Relaxed structures: Si3C

The amount of As in Si3C was varied, by putting it in place of one Si atom (next to 1 C) in cells of 32 and 8 atoms. In each cell the atoms and the lattice relaxed.

Si3C (P-3m1), relaxed in r2SCAN (VASP):
{"group": "P-3m1", "cell": {"a": 3.406, "c": 11.719}, "sites": [["C", "2d", "1/3", "2/3", 0.708], ["Si", "2d", "1/3", "2/3", 0.0446], ["Si", "2d", "1/3", "2/3", 0.2449], ["Si", "2d", "1/3", "2/3", 0.5448]]}

Si3C (P-3m1), relaxed in LDA (VASP):
{"group": "P-3m1", "cell": {"a": 3.357, "c": 11.737}, "sites": [["C", "2d", "1/3", "2/3", 0.7081], ["Si", "2d", "1/3", "2/3", 0.0472], ["Si", "2d", "1/3", "2/3", 0.2461], ["Si", "2d", "1/3", "2/3", 0.5467]]}

Si3C (P-3m1), relaxed in OFR2 (VASP):
{"group": "P-3m1", "cell": {"a": 3.407, "c": 11.727}, "sites": [["C", "2d", "1/3", "2/3", 0.7085], ["Si", "2d", "1/3", "2/3", 0.0449], ["Si", "2d", "1/3", "2/3", 0.2445], ["Si", "2d", "1/3", "2/3", 0.5448]]}

Si3C (P-3m1), relaxed in LAK (VASP):
{"group": "P-3m1", "cell": {"a": 3.443, "c": 11.715}, "sites": [["C", "2d", "1/3", "2/3", 0.7079], ["Si", "2d", "1/3", "2/3", 0.0424], ["Si", "2d", "1/3", "2/3", 0.2434], ["Si", "2d", "1/3", "2/3", 0.5437]]}

Si3C (P-3m1), relaxed in vdW-DF-C09 (SIESTA):
{"group": "P-3m1", "cell": {"a": 3.407, "c": 11.864}, "sites": [["C", "2d", "1/3", "2/3", 0.7083], ["Si", "2d", "1/3", "2/3", 0.0465], ["Si", "2d", "1/3", "2/3", 0.2456], ["Si", "2d", "1/3", "2/3", 0.5461]]}

As substituting for Si (next to 1 C) in Si3C (P-3m1), 4.17% As, relaxed in r2SCAN (VASP):
{"group": "P3m1", "cell": {"a": 6.86, "c": 11.68}, "sites": [["As", "1a", 0, 0, 0.4654], ["C", "1a", 0, 0, 0.2925], ["C", "1b", "1/3", "2/3", 0.7087], ["C", "3d", 0.0001, 0.5, 0.2905], ["C", "3d", 0.3347, 0.1674, 0.7078], ["Si", "1a", 0, 0, 0.7542], ["Si", "1a", 0, 0, 0.955], ["Si", "1b", "1/3", "2/3", 0.0427], ["Si", "1b", "1/3", "2/3", 0.243], ["Si", "1b", "1/3", "2/3", 0.5452], ["Si", "3d", 0.0003, 0.5002, 0.756], ["Si", "3d", 0.0053, 0.5026, 0.4538], ["Si", "3d", 0.3319, 0.166, 0.0435], ["Si", "3d", 0.3354, 0.1677, 0.2443], ["Si", "3d", 0.3498, 0.1749, 0.5453], ["Si", "3d", 0.5004, 0.0009, 0.9567]]}

As substituting for Si (next to 1 C) in Si3C (P-3m1), 4.17% As, relaxed in PBEsol (ABINIT):
{"group": "P3m1", "cell": {"a": 6.768, "c": 11.766}, "sites": [["As", "1a", 0, 0, 0.4665], ["C", "1a", 0, 0, 0.2947], ["C", "1b", "1/3", "2/3", 0.7092], ["C", "3d", 0.0012, 0.5006, 0.2896], ["C", "3d", 0.3348, 0.1674, 0.7078], ["Si", "1a", 0, 0, 0.7519], ["Si", "1a", 0, 0, 0.9509], ["Si", "1b", "1/3", "2/3", 0.0444], ["Si", "1b", "1/3", "2/3", 0.2432], ["Si", "1b", "1/3", "2/3", 0.5476], ["Si", "3d", 0.0071, 0.5035, 0.4509], ["Si", "3d", 0.3301, 0.165, 0.0473], ["Si", "3d", 0.334, 0.167, 0.2463], ["Si", "3d", 0.3547, 0.1773, 0.547], ["Si", "3d", 0.5002, 0.0003, 0.7546], ["Si", "3d", 0.5014, 0.0029, 0.9537]]}

As substituting for Si (next to 1 C) in Si3C (P-3m1), 4.17% As, relaxed in LDA (VASP):
{"group": "P3m1", "cell": {"a": 6.745, "c": 11.726}, "sites": [["As", "1a", 0, 0, 0.4664], ["C", "1a", 0, 0, 0.2948], ["C", "1b", "1/3", "2/3", 0.7091], ["C", "3d", 0.0011, 0.5006, 0.2898], ["C", "3d", 0.3347, 0.1674, 0.7076], ["Si", "1a", 0, 0, 0.7521], ["Si", "1a", 0, 0, 0.9511], ["Si", "1b", "1/3", "2/3", 0.0445], ["Si", "1b", "1/3", "2/3", 0.2433], ["Si", "1b", "1/3", "2/3", 0.5474], ["Si", "3d", 0.0071, 0.5035, 0.4511], ["Si", "3d", 0.3302, 0.1651, 0.0474], ["Si", "3d", 0.334, 0.167, 0.2462], ["Si", "3d", 0.3546, 0.1773, 0.5468], ["Si", "3d", 0.5001, 0.0002, 0.7546], ["Si", "3d", 0.5014, 0.0028, 0.9536]]}

As substituting for Si (next to 1 C) in Si3C (P-3m1), 4.17% As, relaxed in OFR2 (VASP):
{"group": "P3m1", "cell": {"a": 6.862, "c": 11.687}, "sites": [["As", "1a", 0, 0, 0.4654], ["C", "1a", 0, 0, 0.2918], ["C", "1b", "1/3", "2/3", 0.7094], ["C", "3d", 0.0003, 0.5002, 0.2899], ["C", "3d", 0.3347, 0.1674, 0.7084], ["Si", "1a", 0, 0, 0.7545], ["Si", "1a", 0, 0, 0.9548], ["Si", "1b", "1/3", "2/3", 0.0426], ["Si", "1b", "1/3", "2/3", 0.2424], ["Si", "1b", "1/3", "2/3", 0.5454], ["Si", "3d", 0.0002, 0.5001, 0.7564], ["Si", "3d", 0.0056, 0.5028, 0.4537], ["Si", "3d", 0.3318, 0.1659, 0.0437], ["Si", "3d", 0.3352, 0.1676, 0.2439], ["Si", "3d", 0.3502, 0.1751, 0.5453], ["Si", "3d", 0.5005, 0.0011, 0.9565]]}

As substituting for Si (next to 1 C) in Si3C (P-3m1), 4.17% As, relaxed in LAK (VASP):
{"group": "P3m1", "cell": {"a": 6.923, "c": 11.688}, "sites": [["As", "1a", 0, 0, 0.465], ["C", "1a", 0, 0, 0.2914], ["C", "1b", "1/3", "2/3", 0.7082], ["C", "3d", 0.3348, 0.1674, 0.7078], ["C", "3d", 0.5002, 0.0004, 0.291], ["Si", "1a", 0, 0, 0.7556], ["Si", "1a", 0, 0, 0.9573], ["Si", "1b", "1/3", "2/3", 0.0417], ["Si", "1b", "1/3", "2/3", 0.2427], ["Si", "1b", "1/3", "2/3", 0.544], ["Si", "3d", 0.0001, 0.5001, 0.958], ["Si", "3d", 0.0005, 0.5002, 0.7568], ["Si", "3d", 0.0044, 0.5022, 0.455], ["Si", "3d", 0.3329, 0.1664, 0.0416], ["Si", "3d", 0.3361, 0.168, 0.243], ["Si", "3d", 0.3484, 0.1742, 0.5448]]}

As substituting for Si (next to 1 C) in Si3C (P-3m1), 4.17% As, relaxed in vdW-DF-C09 (SIESTA):
{"group": "P3m1", "cell": {"a": 6.84, "c": 11.867}, "sites": [["As", "1a", 0, 0, 0.4659], ["C", "1a", 0, 0, 0.2929], ["C", "1b", "1/3", "2/3", 0.7093], ["C", "3d", 0.001, 0.5005, 0.29], ["C", "3d", 0.3346, 0.1673, 0.7079], ["Si", "1a", 0, 0, 0.7527], ["Si", "1a", 0, 0, 0.9518], ["Si", "1b", "1/3", "2/3", 0.0445], ["Si", "1b", "1/3", "2/3", 0.2431], ["Si", "1b", "1/3", "2/3", 0.5472], ["Si", "3d", 0.0069, 0.5034, 0.4518], ["Si", "3d", 0.3308, 0.1654, 0.0468], ["Si", "3d", 0.3346, 0.1673, 0.2455], ["Si", "3d", 0.354, 0.177, 0.5466], ["Si", "3d", 0.5, 0.0001, 0.755], ["Si", "3d", 0.5011, 0.0022, 0.9539]]}

As substituting for Si (next to 1 C) in Si3C (P-3m1), 16.7% As, relaxed in r2SCAN (VASP):
8
Lattice="3.2278 0 0 -1.6139 2.7953 0 0 0 14.4439" pbc="T T T"
Si 0 1.864 0.432
Si 0 1.864 3.206
C 1.614 0.932 3.344
As 1.614 0.932 7.272
Si 0 1.864 8.569
C 0 1.864 10.458
Si 1.614 0.932 11.07
Si 1.614 0.932 13.424

As substituting for Si (next to 1 C) in Si3C (P-3m1), 16.7% As, relaxed in PBEsol (ABINIT):
8
Lattice="3.2009 0 0 -1.6005 2.7721 0 0 0 14.171" pbc="T T T"
Si 0 1.848 0.51
Si 0 1.848 3.19
C 1.6 0.924 3.354
As 1.6 0.924 7.001
Si 0 1.848 8.353
C 0 1.848 10.233
Si 1.6 0.924 10.849
Si 1.6 0.924 13.195

As substituting for Si (next to 1 C) in Si3C (P-3m1), 16.7% As, relaxed in LDA (VASP):
8
Lattice="3.1916 0 0 -1.5958 2.764 0 0 0 13.9781" pbc="T T T"
Si 0 1.843 0.523
Si 0 1.843 3.187
C 1.596 0.921 3.353
As 1.596 0.921 6.847
Si 0 1.843 8.203
C 0 1.843 10.077
Si 1.596 0.921 10.692
Si 1.596 0.921 13.03

As substituting for Si (next to 1 C) in Si3C (P-3m1), 16.7% As, relaxed in OFR2 (VASP):
8
Lattice="3.2308 0 0 -1.6154 2.798 0 0 0 14.1829" pbc="T T T"
Si 0 1.865 0.477
Si 0 1.865 3.179
C 1.615 0.933 3.344
As 1.615 0.933 7.04
Si 0 1.865 8.356
C 0 1.865 10.252
Si 1.615 0.933 10.868
Si 1.615 0.933 13.216

As substituting for Si (next to 1 C) in Si3C (P-3m1), 16.7% As, relaxed in LAK (VASP) (doubtful: it relaxed to a cell whose proportions differ from the given one's by over 8%):
8
Lattice="3.3397 0 0 -1.6699 2.8923 0 0 0 13.644" pbc="T T T"
Si 0 1.928 0.413
Si 0 1.928 2.845
C 1.67 0.964 3.073
As 1.67 0.964 6.816
Si 0 1.928 8.042
C 0 1.928 9.955
Si 1.67 0.964 10.538
Si 1.67 0.964 12.895

As substituting for Si (next to 1 C) in Si3C (P-3m1), 16.7% As, relaxed in vdW-DF-C09 (SIESTA):
8
Lattice="3.2414 0 0 -1.6207 2.8071 0 0 0 14.0218" pbc="T T T"
Si 0 1.871 0.544
Si 0 1.871 3.217
C 1.621 0.936 3.412
As 1.621 0.936 6.827
Si 0 1.871 8.191
C 0 1.871 10.096
Si 1.621 0.936 10.714
Si 1.621 0.936 13.086
